Computed properties of TiFePtNi (Pmmm)

This crystal was modelled from MnFePtNi (Pmmm; itself made from FePt2Ni by substitution) by replacing Mn by Ti.

How was it computed?
The geometry is from PBE (Quantum ESPRESSO, 45 Ry cutoff) under symmetry constraints. Values from LDA (VASP) follow a separate relaxation.

Computing times, on virtual CPUs of a shared server
Method | k-points | One run
PBE (Quantum ESPRESSO) | 9×10×9 | 2.2 min on 8 CPUs
LDA (VASP) | 9×10×9 | not given
r2SCAN+rVV10 (VASP) | 9×10×9 | not given
One run is the wall time to compute the 4-atom cell from scratch, at fixed geometry with those k-points, plus any analysis of its bands, orbitals and charges, which differs between methods.

The density of states is a broadened average over interpolated bands, and can be 20% or more from the value at the Fermi level itself. The Fermi velocity is from interpolated bands, which at times puts it 10 to 20% too low. Bulk TiFePtNi was computed with parallel spins. At its relaxed geometry under PBE, one antiparallel start ends about 55 meV per magnetic atom higher, and no other order was tried.

What does the calculation predict?
Property | Method and value
Formation energy (eV/atom) | PBE gives −0.547, LDA gives −0.586
Spin moment per atom (μB) | PBE gives 0.46, LDA gives 0.42
Volume per atom (Å³) | PBE gives 13.22, LDA gives 12.30
Density of states at E_F (states/eV per atom) | PBE gives 0.47, LDA gives 0.64
Mean Fermi velocity (10⁵ m/s) | PBE gives 3.2, LDA gives 2.9

It has no band gap in PBE. Local-orbital PBE in the program CP2K has no result, as it didn't converge within the allowed steps. The machine-learned potential SevenNet-0 has no result, as it relaxes the parent to another structure.

Where are the atoms?
The crystal is orthorhombic, Pmmm (No. 47), with a = 3.712 Å, b = 3.736 Å, c = 3.812 Å. Its sites are Ti 1f (1/2, 1/2, 0); Fe 1a (0, 0, 0); Ni 1g (0, 1/2, 1/2); Pt 1d (1/2, 0, 1/2).